Relaxed structures: AgP2BiS6

In a sheet of AgP2BiS6, one P atom in 6 (site 1 of 2) was replaced by Si or Pb. All runs used one cell of 30 atoms, in which the atoms and the in-plane lattice relaxed.

A sheet of AgP2BiS6, relaxed in PBE:
30
Lattice="-9.6926 -5.596 0 9.6926 -5.596 0 0 0 16.4044" pbc="T T F"
S 0.859 -9.216 6.501
S -1.949 -7.328 6.501
S 4.513 -7.328 6.501
S -5.371 -5.84 6.501
S 1.09 -5.84 6.501
S 7.552 -5.84 6.501
S -2.372 -3.62 6.501
S 4.09 -3.62 6.501
S 1.282 -1.732 6.501
P 0 -7.461 7.129
P -3.231 -1.865 7.129
P 3.231 -1.865 7.129
Ag -6.462 -3.731 7.603
Ag 0 -3.731 7.603
Ag 6.462 -3.731 7.603
Bi -3.231 -5.596 8.423
Bi 3.231 -5.596 8.423
Bi 0 0 8.423
P 0 -7.461 9.392
P -3.231 -1.865 9.392
P 3.231 -1.865 9.392
S -1.13 -9.067 9.945
S -4.507 -7.637 9.945
S 1.955 -7.637 9.945
S -7.287 -5.68 9.945
S -0.825 -5.68 9.945
S 5.637 -5.68 9.945
S -4.361 -3.47 9.945
S 2.101 -3.47 9.945
S -1.276 -2.041 9.945

Si substituting for P (site 1 of 2) in a sheet of AgP2BiS6, 1 in 6, spin-polarized, relaxed in PBE:
30
Lattice="-9.696 -5.598 0 9.696 -5.598 0 0 0 16.4044" pbc="T T F"
S 4.506 -7.344 6.259
S 7.547 -5.828 6.259
S -2.357 -3.622 6.259
S -5.543 -5.741 6.509
S 4.263 -3.525 6.509
S 1.28 -1.929 6.509
S 1.14 -9.053 6.597
S -1.946 -7.656 6.597
S 0.807 -5.682 6.597
P -3.232 -1.866 6.894
P 3.232 -1.866 7.114
P 0 -7.464 7.21
Ag 3.256 -8.903 8.124
Ag 6.822 -3.966 8.124
Ag -0.382 -3.925 8.124
Bi -3.328 -5.582 8.224
Bi 3.294 -5.523 8.224
Bi 0.034 -0.091 8.224
Si -3.232 -1.866 9.167
P 3.232 -1.866 9.37
P 0 -7.464 9.478
S 5.605 -5.607 9.76
S -4.411 -3.539 9.76
S -1.194 -2.05 9.76
S -4.509 -7.456 9.946
S -7.448 -5.775 9.946
S 2.261 -3.563 9.946
S -0.945 -9.177 10.056
S 1.956 -7.425 10.056
S -1.012 -5.789 10.056

Pb substituting for P (site 1 of 2) in a sheet of AgP2BiS6, 1 in 6, spin-polarized, relaxed in PBE:
30
Lattice="-9.8565 -5.6906 0 9.8565 -5.6906 0 0 0 16.4044" pbc="T T F"
S 4.59 -7.45 6.231
S 7.68 -5.941 6.231
S -2.414 -3.681 6.231
S -5.619 -5.881 6.445
S 4.287 -3.575 6.445
S 1.332 -1.925 6.445
S 1.223 -9.121 6.639
S -1.939 -7.88 6.639
S 0.716 -5.762 6.639
P -3.285 -1.897 6.745
P 3.285 -1.897 7.034
P 0 -7.588 7.238
Ag -2.777 -9.758 8.195
Ag 3.268 -8.907 8.195
Bi -3.472 -5.732 8.202
Bi 3.343 -5.508 8.202
Ag -0.491 -4.097 8.195
Bi 0.13 -0.141 8.202
P 3.285 -1.897 9.294
Pb -3.285 -1.897 9.353
P 0 -7.588 9.498
S 5.536 -5.303 9.813
S -4.747 -3.936 9.813
S -0.789 -2.143 9.813
S -4.621 -7.589 9.893
S -7.545 -5.898 9.893
S 2.309 -3.585 9.893
S -0.837 -9.36 10.08
S 1.953 -7.426 10.08
S -1.117 -5.977 10.08
